Magnetic moments of Pr3Ni3Bi4 (I-43d)

The starting structure is Materials Project mp-1209761.

VASP relaxed the atoms and the lattice in PBE, with PBE PAW potentials (Ni_pv, Pr_3, Bi), a 520 eV cutoff, Gaussian smearing of 0.1 eV and 4×4×4 k-points along the computed cell's own vectors. The spins are collinear and spin–orbit coupling is left out, so no moment has an orbital part. An atom's moment is the part within a sphere round it, so the atoms' moments needn't add up to the cell's.

Computing times, on virtual CPUs of a shared server
Method | k-points | Work | Runs | Total CPU time
PBE (VASP) | 4×4×4 | 1 cell of 20 atoms, relaxed | 4 | 3.3 h
A total includes any relaxation, mostly from another method's geometry, and further runs for band edges, spin states, other properties or references, whose cells and meshes can differ.

The 4f electrons of Pr are frozen in the core, as in Pr³⁺, so no computed moment includes theirs. By Hund's rules the free ion has 3.2 μB, from spin and orbit together, and a crystal's field can lower that. The PBE formation energy is against the pure elements, each relaxed by the same method, and has no fitted corrections. In a test on known compounds, such values lay typically 0.05 eV per atom from measured enthalpies, and over 0.18 in one case of ten. It doesn't show whether the crystal is stable against other compounds.

Property | Method and value
Net spin moment of the 20-atom cell, without the 4f electrons of Pr | PBE gives 0.00 μB
Formation energy | PBE gives −0.586 eV/atom
Volume | PBE gives 24.33 Å³ per atom

In PBE the state given has no atom with a moment of 0.1 μB or more, and no gap or one of under 0.1 eV. Its spins started with sizes of 1.5 μB on Ni. The crystal was first relaxed from a start with parallel spins, and two other patterns of signs were then tried at that geometry. Both ended with much the same moments as the first. An order that wasn't tried may lie lower. The relaxation kept the symmetry of the atoms and their starting spins. Any distortions of under 0.02 Å were then averaged out.

The crystal is cubic (I-43d). Its 20-atom cell in fractional coordinates:
a, b, c = 8.583, 8.583, 8.583 Å; α, β, γ = 109.47°, 109.47°, 109.47°
Ni 0.875 0.25 0.125
Ni 0.625 0.75 0.375
Ni 0.375 0.625 0.75
Ni 0.125 0.875 0.25
Ni 0.75 0.375 0.625
Ni 0.25 0.125 0.875
Pr 0.375 0.25 0.625
Pr 0.125 0.75 0.875
Pr 0.875 0.125 0.75
Pr 0.625 0.375 0.25
Pr 0.75 0.875 0.125
Pr 0.25 0.625 0.375
Bi 0 0.3461 0.5
Bi 0.5 0 0.3461
Bi 0.3461 0.5 0
Bi 0 0.8461 0.5
Bi 0.1539 0.1539 0.1539
Bi 0.5 0 0.8461
Bi 0.6539 0.6539 0.6539
Bi 0.8461 0.5 0

Spin moments in μB, without the 4f electrons of Pr, in the same order of atoms:
PBE: 0.00 0.00 0.00 0.00 0.00 0.00 0.00 0.00 0.00 0.00 0.00 0.00 0.00 0.00 0.00 0.00 0.00 0.00 0.00 0.00